Relaxed structures: Sc3Y2Ga2N7

Biaxial strain was applied to Sc3Y2Ga2N7 in the (0001) plane. Positive strain is tensile. The atoms and the rest of the lattice relaxed, so that the only stress is the imposed one.

Sc3Y2Ga2N7 (R3m), relaxed in r2SCAN (VASP):
{"group": "R3m", "cell": {"a": 3.237, "c": 54.433}, "sites": [["Ga", "3a", 0, 0, 0.5749], ["Ga", "3a", 0, 0, 0.9979], ["N", "3a", 0, 0, 0.0665], ["N", "3a", 0, 0, 0.2204], ["N", "3a", 0, 0, 0.3529], ["N", "3a", 0, 0, 0.501], ["N", "3a", 0, 0, 0.6431], ["N", "3a", 0, 0, 0.7867], ["N", "3a", 0, 0, 0.93], ["Sc", "3a", 0, 0, 0.1437], ["Sc", "3a", 0, 0, 0.2864], ["Sc", "3a", 0, 0, 0.7091], ["Y", "3a", 0, 0, 0.4264], ["Y", "3a", 0, 0, 0.861]]}

Sc3Y2Ga2N7 (R3m), -2.4% biaxial strain in the (0001) plane, relaxed in r2SCAN (VASP):
{"group": "R3m", "cell": {"a": 3.159, "c": 55.05}, "sites": [["Ga", "3a", 0, 0, 0.575], ["Ga", "3a", 0, 0, 0.9979], ["N", "3a", 0, 0, 0.0664], ["N", "3a", 0, 0, 0.2206], ["N", "3a", 0, 0, 0.3527], ["N", "3a", 0, 0, 0.5008], ["N", "3a", 0, 0, 0.6432], ["N", "3a", 0, 0, 0.7867], ["N", "3a", 0, 0, 0.9299], ["Sc", "3a", 0, 0, 0.1437], ["Sc", "3a", 0, 0, 0.2864], ["Sc", "3a", 0, 0, 0.7092], ["Y", "3a", 0, 0, 0.4265], ["Y", "3a", 0, 0, 0.8609]]}

Sc3Y2Ga2N7 (R3m), -2.4% biaxial strain in the (0001) plane, relaxed in PBEsol (VASP):
{"group": "R3m", "cell": {"a": 3.142, "c": 54.669}, "sites": [["Ga", "3a", 0, 0, 0.5749], ["Ga", "3a", 0, 0, 0.9979], ["N", "3a", 0, 0, 0.0664], ["N", "3a", 0, 0, 0.2205], ["N", "3a", 0, 0, 0.3529], ["N", "3a", 0, 0, 0.5008], ["N", "3a", 0, 0, 0.6431], ["N", "3a", 0, 0, 0.7868], ["N", "3a", 0, 0, 0.9301], ["Sc", "3a", 0, 0, 0.1436], ["Sc", "3a", 0, 0, 0.2864], ["Sc", "3a", 0, 0, 0.7092], ["Y", "3a", 0, 0, 0.4265], ["Y", "3a", 0, 0, 0.8609]]}

Sc3Y2Ga2N7 (R3m), -1.2% biaxial strain in the (0001) plane, relaxed in r2SCAN (VASP):
{"group": "R3m", "cell": {"a": 3.198, "c": 54.742}, "sites": [["Ga", "3a", 0, 0, 0.0021], ["Ga", "3a", 0, 0, 0.4251], ["N", "3a", 0, 0, 0.07], ["N", "3a", 0, 0, 0.2133], ["N", "3a", 0, 0, 0.3568], ["N", "3a", 0, 0, 0.4991], ["N", "3a", 0, 0, 0.6472], ["N", "3a", 0, 0, 0.7795], ["N", "3a", 0, 0, 0.9335], ["Sc", "3a", 0, 0, 0.2909], ["Sc", "3a", 0, 0, 0.7136], ["Sc", "3a", 0, 0, 0.8563], ["Y", "3a", 0, 0, 0.1391], ["Y", "3a", 0, 0, 0.5735]]}

Sc3Y2Ga2N7 (R3m), -1.2% biaxial strain in the (0001) plane, relaxed in PBEsol (VASP):
{"group": "R3m", "cell": {"a": 3.181, "c": 54.334}, "sites": [["Ga", "3a", 0, 0, 0.5749], ["Ga", "3a", 0, 0, 0.9979], ["N", "3a", 0, 0, 0.0665], ["N", "3a", 0, 0, 0.2204], ["N", "3a", 0, 0, 0.353], ["N", "3a", 0, 0, 0.5008], ["N", "3a", 0, 0, 0.6431], ["N", "3a", 0, 0, 0.7867], ["N", "3a", 0, 0, 0.9301], ["Sc", "3a", 0, 0, 0.1436], ["Sc", "3a", 0, 0, 0.2864], ["Sc", "3a", 0, 0, 0.7092], ["Y", "3a", 0, 0, 0.4265], ["Y", "3a", 0, 0, 0.8609]]}

Sc3Y2Ga2N7 (R3m), +1.2% biaxial strain in the (0001) plane, relaxed in r2SCAN (VASP):
{"group": "R3m", "cell": {"a": 3.276, "c": 54.13}, "sites": [["Ga", "3a", 0, 0, 0.5749], ["Ga", "3a", 0, 0, 0.9979], ["N", "3a", 0, 0, 0.0665], ["N", "3a", 0, 0, 0.2204], ["N", "3a", 0, 0, 0.3529], ["N", "3a", 0, 0, 0.501], ["N", "3a", 0, 0, 0.6431], ["N", "3a", 0, 0, 0.7867], ["N", "3a", 0, 0, 0.9301], ["Sc", "3a", 0, 0, 0.1437], ["Sc", "3a", 0, 0, 0.2864], ["Sc", "3a", 0, 0, 0.7091], ["Y", "3a", 0, 0, 0.4264], ["Y", "3a", 0, 0, 0.861]]}

Sc3Y2Ga2N7 (R3m), +1.2% biaxial strain in the (0001) plane, relaxed in PBEsol (VASP):
{"group": "R3m", "cell": {"a": 3.258, "c": 53.675}, "sites": [["Ga", "3a", 0, 0, 0.5749], ["Ga", "3a", 0, 0, 0.9979], ["N", "3a", 0, 0, 0.0665], ["N", "3a", 0, 0, 0.2203], ["N", "3a", 0, 0, 0.3531], ["N", "3a", 0, 0, 0.501], ["N", "3a", 0, 0, 0.643], ["N", "3a", 0, 0, 0.7867], ["N", "3a", 0, 0, 0.9303], ["Sc", "3a", 0, 0, 0.1436], ["Sc", "3a", 0, 0, 0.2864], ["Sc", "3a", 0, 0, 0.7091], ["Y", "3a", 0, 0, 0.4264], ["Y", "3a", 0, 0, 0.8609]]}

Sc3Y2Ga2N7 (R3m), +2.4% biaxial strain in the (0001) plane, relaxed in r2SCAN (VASP):
{"group": "R3m", "cell": {"a": 3.315, "c": 53.824}, "sites": [["Ga", "3a", 0, 0, 0.5749], ["Ga", "3a", 0, 0, 0.9979], ["N", "3a", 0, 0, 0.0666], ["N", "3a", 0, 0, 0.2203], ["N", "3a", 0, 0, 0.353], ["N", "3a", 0, 0, 0.5011], ["N", "3a", 0, 0, 0.643], ["N", "3a", 0, 0, 0.7866], ["N", "3a", 0, 0, 0.9302], ["Sc", "3a", 0, 0, 0.1437], ["Sc", "3a", 0, 0, 0.2864], ["Sc", "3a", 0, 0, 0.709], ["Y", "3a", 0, 0, 0.4264], ["Y", "3a", 0, 0, 0.861]]}

Sc3Y2Ga2N7 (R3m), +2.4% biaxial strain in the (0001) plane, relaxed in PBEsol (VASP):
{"group": "R3m", "cell": {"a": 3.297, "c": 53.343}, "sites": [["Ga", "3a", 0, 0, 0.5749], ["Ga", "3a", 0, 0, 0.9978], ["N", "3a", 0, 0, 0.0666], ["N", "3a", 0, 0, 0.2202], ["N", "3a", 0, 0, 0.3532], ["N", "3a", 0, 0, 0.501], ["N", "3a", 0, 0, 0.6429], ["N", "3a", 0, 0, 0.7867], ["N", "3a", 0, 0, 0.9303], ["Sc", "3a", 0, 0, 0.1436], ["Sc", "3a", 0, 0, 0.2863], ["Sc", "3a", 0, 0, 0.709], ["Y", "3a", 0, 0, 0.4264], ["Y", "3a", 0, 0, 0.8609]]}

Sc3Y2Ga2N7 (R3m), +2.4% biaxial strain in the (0001) plane, other dimensions held, relaxed in r2SCAN (VASP):
{"group": "R3m", "cell": {"a": 3.315, "c": 54.435}, "sites": [["Ga", "3a", 0, 0, 0.5748], ["Ga", "3a", 0, 0, 0.9979], ["N", "3a", 0, 0, 0.0667], ["N", "3a", 0, 0, 0.2202], ["N", "3a", 0, 0, 0.3531], ["N", "3a", 0, 0, 0.501], ["N", "3a", 0, 0, 0.643], ["N", "3a", 0, 0, 0.7867], ["N", "3a", 0, 0, 0.9301], ["Sc", "3a", 0, 0, 0.1436], ["Sc", "3a", 0, 0, 0.2863], ["Sc", "3a", 0, 0, 0.7092], ["Y", "3a", 0, 0, 0.4264], ["Y", "3a", 0, 0, 0.8609]]}

Sc3Y2Ga2N7 (R3m), +2.4% biaxial strain in the (0001) plane, other dimensions held, relaxed in PBEsol (VASP):
{"group": "R3m", "cell": {"a": 3.297, "c": 54.005}, "sites": [["Ga", "3a", 0, 0, 0.5748], ["Ga", "3a", 0, 0, 0.9979], ["N", "3a", 0, 0, 0.0667], ["N", "3a", 0, 0, 0.2201], ["N", "3a", 0, 0, 0.3533], ["N", "3a", 0, 0, 0.501], ["N", "3a", 0, 0, 0.643], ["N", "3a", 0, 0, 0.7867], ["N", "3a", 0, 0, 0.9303], ["Sc", "3a", 0, 0, 0.1436], ["Sc", "3a", 0, 0, 0.2863], ["Sc", "3a", 0, 0, 0.7092], ["Y", "3a", 0, 0, 0.4264], ["Y", "3a", 0, 0, 0.8608]]}
